Computed properties of SrMgTaPt2 (I-4m2)

This crystal was modelled from SrMgTiPt2 (I-4m2) by replacing Ti by Ta.

The DFT code relaxed the cell in r2SCAN, with the DFT code's soft PAW datasets, plane waves to 500 eV, Gaussian smearing of 0.1 eV. A copy was also relaxed with the hybrid HSE06.

Computing times, on virtual CPUs of a shared AMD EPYC server
Method | k-points | One run
r2SCAN | 9×9×9 | 64 s on 1 CPU
r2SCAN+SOC | 9×9×9 | 2.3 min on 1 CPU
HSE06 | 7×7×7 | 65 s on 4 CPUs
HSE12s | 7×7×7 | 71 s on 4 CPUs
One run is the wall time to compute the 5-atom cell from scratch, at fixed geometry with those k-points, plus any analysis of its bands, orbitals and charges, which differs between methods.

The plasma energy is the unscreened one, from the bands' slopes on the Fermi surface, which was sampled on a fine grid of its own, and not on the k-mesh. It is not the plasmon's energy, which is shifted by transitions between bands. Among metals that have been measured, Drude fits to optical data mostly come within 10% of such values for simple and noble metals. They are up to about 40% lower for transition metals and their compounds, and lower still for strongly correlated ones. The mean over directions is a root mean square. Spin-orbit coupling can matter with Pt and Ta: in tests on metals with 5d elements, it lowered the plasma energy by 5% typically and 17% at most. The resistivity is only the part that phonons cause in a perfect, ordered crystal, by the Boltzmann equation with harmonic phonons and no thermal expansion. In tests, half of 74 compounds measured 1.1 to 2 times r2SCAN's value, or 1.2 to 2.1 times PBEsol's, in part from their defects. A quarter measured more, carbides often several times as much, and a few about a third less than was computed. Spin-orbit coupling is left out, and can matter with Pt or Ta: in tests with Ta, W, Re, Ir and Pt, leaving it out put the resistivity 4 to 36% low. With a mean free path under about 3 nm a real metal's resistivity begins to saturate. That is left out, and may be why PBEsol puts titanium's and vanadium's about 25% high. Vanadium's is 60% high in r2SCAN, which makes its coupling too strong. The mean over directions is the inverse of the mean conductivity, and is near a polycrystal's value. HSE06 tends to make a metal's bands too wide and its moments too large, so a GGA is often nearer to measurement.

The crystal is tetragonal (I-4m2). Its primitive cell in extended XYZ format, in Å:
5
Lattice="0 -4.414 0 -4.414 0 0 2.207 -2.207 -5.533" pbc="T T T"
Mg 0 -2.207 -2.767
Ta -2.207 -4.414 -2.767
Sr 0 0 0
Pt -2.207 -2.207 -1.346
Pt 0 -4.414 -4.187

Property | r2SCAN | HSE06
Formation energy (eV/atom) | −0.637 | −0.608
Volume per atom (Å³) | 21.56 | 21.59
Resistivity from phonons at 300 K (mean over directions), in μΩ cm | 162.9 | n/a
Drude plasma energy (mean over directions), in eV | 2.62 | n/a

It has no band gap in r2SCAN. It has none in HSE06 or HSE12s either.

At 0 K, r2SCAN finds no imaginary vibration in a supercell of 135 atoms, though HSE06 finds it unstable against strain.